Ca2CdZnSe4 (I-42m)

Ca2CdZnSe4 was derived from Mg2CdZnSe4 (I-42m) by replacing Mg by Ca.

We optimised the atoms and lattice with plane-wave r2SCAN in VASP, keeping the symmetry. We then ran the hybrid HSE06 (VASP) on the result. For comparison we relaxed it with PBEsol (Quantum ESPRESSO) and the machine-learned potential PET-OMat-S.

Computing times, on virtual CPUs of a shared AMD EPYC server
Method | k-points | One run
r2SCAN (VASP) | 9×9×9 | not given
PBEsol (Quantum ESPRESSO) | 9×9×9 | 5.3 min on 16 CPUs
HSE06 (VASP) | 8×8×8 | not given
PET-OMat-S | n/a | under 1 s on 1 CPU
One run is the wall time to compute the 8-atom cell from scratch, at fixed geometry with those k-points, plus any analysis of its bands, orbitals and charges, which differs between methods. HSE06 (VASP) takes its exact exchange from every second k-point along each axis.

{"space_group": "I-42m (No. 121)", "abc_angstrom": [6.177, 6.177, 12.688], "angles": [90, 90, 90], "sites": [["Ca", "4d", 0, 0.5, 0.25], ["Zn", "2b", 0, 0, 0.5], ["Se", "8i", 0.2643, 0.2643, 0.1101], ["Cd", "2a", 0, 0, 0]]}

Ca has 4 Se at 2.82 Å; Zn has 4 Se at 2.49 Å; Cd has 4 Se at 2.70 Å.

Property | Method and value
Band gap (eV) | r2SCAN gives 2.03, HSE06 gives 2.55, PBEsol gives 1.52
Formation energy (eV/atom) | r2SCAN gives −1.351, PBEsol gives −1.117, PET-OMat-S gives −1.175
Volume per atom (Å³) | r2SCAN gives 30.26, PBEsol gives 29.39, PET-OMat-S gives 31.05
Bulk modulus (GPa) | PET-OMat-S gives 39
Harmonic-mean electron mass (m_e) | r2SCAN gives 0.215
Harmonic-mean hole mass (m_e) | r2SCAN gives 1.67

In r2SCAN the gap is indirect; the valence edge is mainly Se p; the conduction edge is mainly Se s and Cd s.

At 0 K, PET-OMat-S finds no imaginary vibration in a supercell of 64 atoms.